Relaxed structures: BaSrRuO4

In BaSrRuO4, a fraction x of the Ru atoms was replaced by Mo. Every composition used one cell of 14 atoms with 2 of these sites, and the atoms and the lattice relaxed.

BaSrRuO4 (I4mm), relaxed in PBE:
{"group": "I4mm", "cell": {"a": 3.933, "c": 13.23}, "sites": [["Ba", "2a", 0, 0, 0.6493], ["O", "2a", 0, 0, 0.1604], ["O", "2a", 0, 0, 0.8432], ["O", "4b", 0, 0.5, 0.4956], ["Ru", "2a", 0, 0, 0.9995], ["Sr", "2a", 0, 0, 0.3565]]}

BaSrMoO4 (I4mm), relaxed in PBE:
{"group": "I4mm", "cell": {"a": 3.971, "c": 13.337}, "sites": [["Ba", "2a", 0, 0, 0.65], ["Mo", "2a", 0, 0, 0.9986], ["O", "2a", 0, 0, 0.161], ["O", "2a", 0, 0, 0.8425], ["O", "4b", 0, 0.5, 0.4969], ["Sr", "2a", 0, 0, 0.3541]]}
